Relaxed structures: AgGaPtO4

In AgGaPtO4, one Ag atom in 4 was replaced by Mg, Mn or Cd. All runs used one cell of 28 atoms, in which the atoms and the lattice relaxed.

AgGaPtO4 (Imma), relaxed in r2SCAN:
{"group": "Imma", "cell": {"a": 6.009, "b": 6.387, "c": 8.818}, "sites": [["Ag", "4e", 0, 0.25, 0.6455], ["Ga", "4c", 0.25, 0.25, 0.25], ["O", "8h", 0, 0.0473, 0.2291], ["O", "8i", 0.2114, 0.25, 0.0204], ["Pt", "4a", 0, 0, 0]]}

AgGaPtO4 (Imma), relaxed in PBEsol:
{"group": "Imma", "cell": {"a": 6.011, "b": 6.362, "c": 8.796}, "sites": [["Ag", "4e", 0, 0.25, 0.6444], ["Ga", "4c", 0.25, 0.25, 0.25], ["O", "8h", 0, 0.0451, 0.2289], ["O", "8i", 0.2111, 0.25, 0.019], ["Pt", "4a", 0, 0, 0]]}

AgGaPtO4 (Imma), relaxed in HSE06:
{"group": "Imma", "cell": {"a": 6.052, "b": 6.323, "c": 8.836}, "sites": [["Ag", "4e", 0, 0.25, 0.641], ["Ga", "4c", 0.25, 0.25, 0.25], ["O", "8h", 0, 0.0464, 0.2266], ["O", "8i", 0.2076, 0.25, 0.0206], ["Pt", "4a", 0, 0, 0]]}

Mg substituting for Ag in AgGaPtO4 (Imma), 1 in 4, relaxed in r2SCAN:
28
Lattice="-5.985 0 0 0 -6.3983 0 0 0 8.6943" pbc="T T T"
Pt 0 -6.378 0.053
Pt 0 -3.22 0.053
O -4.714 -1.6 0.18
O -1.271 -1.6 0.18
Mg -2.993 -4.799 1.188
O 0 -2.889 2.049
O 0 -0.31 2.049
Ga -4.483 -1.6 2.15
Ga -1.502 -1.6 2.15
O -2.993 -3.011 2.233
O -2.993 -0.188 2.233
Ag 0 -4.799 3.096
O -4.249 -1.6 4.107
O -1.736 -1.6 4.107
Pt -2.993 -6.38 4.316
Pt -2.993 -3.218 4.316
O -4.259 -4.799 4.524
O -1.726 -4.799 4.524
Ag 0 -1.6 5.626
O -2.993 -6.106 6.333
O -2.993 -3.492 6.333
Ga -4.484 -4.799 6.556
Ga -1.501 -4.799 6.556
O 0 -6.073 6.731
O 0 -3.525 6.731
Ag -2.993 -1.6 7.432
O -4.571 -4.799 8.61
O -1.415 -4.799 8.61

Mg substituting for Ag in AgGaPtO4 (Imma), 1 in 4, relaxed in PBEsol:
28
Lattice="-5.9872 0 0 0 -6.374 0 0 0 8.6827" pbc="T T T"
Pt 0 -6.353 0.048
Pt 0 -3.208 0.048
O -4.718 -1.593 0.167
O -1.269 -1.593 0.167
Mg -2.994 -4.78 1.192
O 0 -2.893 2.042
O 0 -0.294 2.042
Ga -4.484 -1.593 2.15
Ga -1.503 -1.593 2.15
O -2.994 -3.003 2.242
O -2.994 -0.184 2.242
Ag 0 -4.78 3.101
O -4.249 -1.593 4.119
O -1.738 -1.593 4.119
Pt -2.994 -6.356 4.311
Pt -2.994 -3.205 4.311
O -4.261 -4.78 4.506
O -1.726 -4.78 4.506
Ag 0 -1.593 5.608
O -2.994 -6.098 6.321
O -2.994 -3.463 6.321
Ga -4.486 -4.78 6.543
Ga -1.501 -4.78 6.543
O 0 -6.065 6.721
O 0 -3.495 6.721
Ag -2.994 -1.593 7.435
O -4.587 -4.78 8.6
O -1.401 -4.78 8.6

Mg substituting for Ag in AgGaPtO4 (Imma), 1 in 4, relaxed in HSE06:
28
Lattice="-6.0154 0 0 0 -6.3329 0 0 0 8.719" pbc="T T T"
Pt 0 -6.307 0.055
Pt 0 -3.193 0.055
O -4.757 -1.583 0.188
O -1.259 -1.583 0.188
Mg -3.008 -4.75 1.17
O 0 -2.869 2.034
O 0 -0.298 2.034
Ga -4.511 -1.583 2.15
Ga -1.505 -1.583 2.15
O -3.008 -2.991 2.258
O -3.008 -0.175 2.258
Ag 0 -4.75 3.146
O -4.251 -1.583 4.109
O -1.765 -1.583 4.109
Pt -3.008 -6.314 4.322
Pt -3.008 -3.185 4.322
O -4.257 -4.75 4.533
O -1.758 -4.75 4.533
Ag 0 -1.583 5.612
O -3.008 -6.051 6.324
O -3.008 -3.448 6.324
Ga -4.504 -4.75 6.578
Ga -1.511 -4.75 6.578
O 0 -6.013 6.772
O 0 -3.486 6.772
Ag -3.008 -1.583 7.498
O -4.6 -4.75 8.636
O -1.416 -4.75 8.636

Mn substituting for Ag in AgGaPtO4 (Imma), 1 in 4, spin-polarized, relaxed in r2SCAN:
28
Lattice="-5.9807 0 0 0 -6.4605 0 0 0 8.6611" pbc="T T T"
Pt 0 -6.45 0.045
Pt 0 -3.241 0.045
O -4.711 -1.615 0.178
O -1.27 -1.615 0.178
Mn -2.99 -4.845 1.211
O 0 -2.91 2.043
O 0 -0.32 2.043
Ga -4.488 -1.615 2.149
Ga -1.493 -1.615 2.149
O -2.99 -3.011 2.242
O -2.99 -0.22 2.242
Ag 0 -4.845 3.048
O -4.243 -1.615 4.11
O -1.738 -1.615 4.11
Pt -2.99 -6.445 4.305
Pt -2.99 -3.246 4.305
O -4.253 -4.845 4.494
O -1.728 -4.845 4.494
Ag 0 -1.615 5.627
O -2.99 -6.154 6.316
O -2.99 -3.537 6.316
Ga -4.485 -4.845 6.517
Ga -1.496 -4.845 6.517
O 0 -6.127 6.693
O 0 -3.564 6.693
Ag -2.99 -1.615 7.379
O -4.6 -4.845 8.573
O -1.381 -4.845 8.573

Mn substituting for Ag in AgGaPtO4 (Imma), 1 in 4, spin-polarized, relaxed in PBEsol:
28
Lattice="-5.9788 0 0 0 -6.4044 0 0 0 8.6737" pbc="T T T"
Pt 0 -6.39 0.047
Pt 0 -3.217 0.047
O -4.709 -1.601 0.166
O -1.27 -1.601 0.166
Mn -2.989 -4.803 1.199
O 0 -2.902 2.04
O 0 -0.3 2.04
Ga -4.484 -1.601 2.15
Ga -1.495 -1.601 2.15
O -2.989 -3.005 2.246
O -2.989 -0.197 2.246
Ag 0 -4.803 3.072
O -4.244 -1.601 4.12
O -1.735 -1.601 4.12
Pt -2.989 -6.389 4.308
Pt -2.989 -3.218 4.308
O -4.254 -4.803 4.495
O -1.725 -4.803 4.495
Ag 0 -1.601 5.616
O -2.989 -6.12 6.322
O -2.989 -3.487 6.322
Ga -4.481 -4.803 6.525
Ga -1.498 -4.803 6.525
O 0 -6.091 6.71
O 0 -3.516 6.71
Ag -2.989 -1.601 7.413
O -4.599 -4.803 8.601
O -1.38 -4.803 8.601

Cd substituting for Ag in AgGaPtO4 (Imma), 1 in 4, spin-polarized, relaxed in r2SCAN:
28
Lattice="-6.0051 0 0 0 -6.5118 0 0 0 8.6737" pbc="T T T"
Pt 0 -3.251 0.02
Pt 0 -0.005 0.02
O -4.732 -1.628 0.181
O -1.273 -1.628 0.181
Cd -3.003 -4.884 1.257
O 0 -2.934 2.032
O 0 -0.322 2.032
Ga -4.516 -1.628 2.168
Ga -1.489 -1.628 2.168
O -3.003 -2.968 2.288
O -3.003 -0.288 2.288
Ag 0 -4.884 3.044
O -4.26 -1.628 4.148
O -1.746 -1.628 4.148
Pt -3.003 -6.505 4.332
Pt -3.003 -3.263 4.332
O -4.263 -4.884 4.496
O -1.742 -4.884 4.496
Ag 0 -1.628 5.641
O -3.003 -6.192 6.338
O -3.003 -3.576 6.338
Ga -4.508 -4.884 6.508
Ga -1.497 -4.884 6.508
O 0 -6.181 6.678
O 0 -3.587 6.678
Ag -3.003 -1.628 7.375
O -4.693 -4.884 8.531
O -1.312 -4.884 8.531

Cd substituting for Ag in AgGaPtO4 (Imma), 1 in 4, spin-polarized, relaxed in PBEsol (doubtful):
28
Lattice="-6.0107 0 0 0 -6.4495 0 0 0 8.7092" pbc="T T T"
Pt 0 -3.219 0.017
Pt 0 -0.005 0.017
O -4.737 -1.612 0.168
O -1.274 -1.612 0.168
Cd -3.005 -4.837 1.247
O 0 -2.924 2.027
O 0 -0.3 2.027
Ga -4.52 -1.612 2.182
Ga -1.49 -1.612 2.182
O -3.005 -2.95 2.31
O -3.005 -0.274 2.31
Ag 0 -4.837 3.086
O -4.268 -1.612 4.174
O -1.743 -1.612 4.174
Pt -3.005 -6.443 4.35
Pt -3.005 -3.231 4.35
O -4.271 -4.837 4.51
O -1.74 -4.837 4.51
Ag 0 -1.612 5.636
O -3.005 -6.153 6.356
O -3.005 -3.521 6.356
Ga -4.512 -4.837 6.528
Ga -1.499 -4.837 6.528
O 0 -6.143 6.713
O 0 -3.532 6.713
Ag -3.005 -1.612 7.436
O -4.709 -4.837 8.57
O -1.302 -4.837 8.57

Cd substituting for Ag in AgGaPtO4 (Imma), 1 in 4, spin-polarized, relaxed in HSE06:
28
Lattice="-6.0447 0 0 0 -6.4599 0 0 0 8.68" pbc="T T T"
Pt 0 -3.229 0.023
Pt 0 -0.001 0.023
O -4.775 -1.615 0.194
O -1.27 -1.615 0.194
Cd -3.022 -4.845 1.211
O 0 -2.918 2.02
O 0 -0.312 2.02
Ga -4.549 -1.615 2.152
Ga -1.496 -1.615 2.152
O -3.022 -2.959 2.308
O -3.022 -0.271 2.308
Ag 0 -4.845 3.08
O -4.257 -1.615 4.148
O -1.787 -1.615 4.148
Pt -3.022 -6.452 4.331
Pt -3.022 -3.238 4.331
O -4.259 -4.845 4.492
O -1.785 -4.845 4.492
Ag 0 -1.615 5.623
O -3.022 -6.149 6.315
O -3.022 -3.541 6.315
Ga -4.538 -4.845 6.531
Ga -1.507 -4.845 6.531
O 0 -6.134 6.701
O 0 -3.556 6.701
Ag -3.022 -1.615 7.429
O -4.722 -4.845 8.533
O -1.323 -4.845 8.533
